Crystal record: Cd7Al3 (C2/m)

This crystal was built from Ag7Al3 (C2/m) by replacing Ag by Cd.

We optimised the atoms and lattice with plane-wave r2SCAN in VASP, keeping the symmetry. For comparison we relaxed it with PBEsol (VASP) and the machine-learned potential PET-MAD-S 1.6.

Computing times, on virtual CPUs of a shared AMD EPYC server
Method | k-points | One run
r2SCAN (VASP) | 8×8×6 | not given
r2SCAN (GPAW) | 8×8×6 | 17 min on 8 CPUs
PBEsol (VASP) | 8×8×6 | not given
PET-MAD-S 1.6 | n/a | under 1 s on 1 CPU
One run is the wall time to compute the 10-atom cell from scratch, at fixed geometry with those k-points, plus any analysis of its bands, orbitals and charges, which differs between methods.

In a related crystal, the density of states at E_F still moved on a denser k-mesh. The density of states is a broadened average over interpolated bands, and can be 20% or more from the value at the Fermi level itself. A review of the runs doubts the density of states from PBEsol (VASP) and r2SCAN (VASP), as the k-mesh, or the interpolation on it, may be too coarse.

data_Cd7Al3
_symmetry_space_group_name_H-M 'C2/m'
_symmetry_Int_Tables_number 12
_cell_length_a 16.095
_cell_length_b 4.293
_cell_length_c 6.031
_cell_angle_alpha 90
_cell_angle_beta 100.58
_cell_angle_gamma 90
loop_
_atom_site_label
_atom_site_fract_x
_atom_site_fract_y
_atom_site_fract_z
Al1 0 0 0.5
Al2 0.2057 0 0.0913
Cd1 0 0 0
Cd2 0.2005 0 0.5986
Cd3 0.3995 0 0.1999
Cd4 0.6009 0 0.2986

At 0 K, PET-MAD-S 1.6 finds no imaginary vibration in a supercell of 80 atoms. In r2SCAN it is unstable against its elements.

Formation energy (eV/atom): r2SCAN gives 0.141, PBEsol gives 0.101, PET-MAD-S 1.6 gives 0.123
Volume per atom (Å³): r2SCAN gives 20.48, PBEsol gives 19.99, PET-MAD-S 1.6 gives 20.08
Bulk modulus (GPa): PET-MAD-S 1.6 gives 64
Density of states at E_F (states/eV per atom): r2SCAN gives 0.32, PBEsol gives 0.34

It has no band gap in r2SCAN.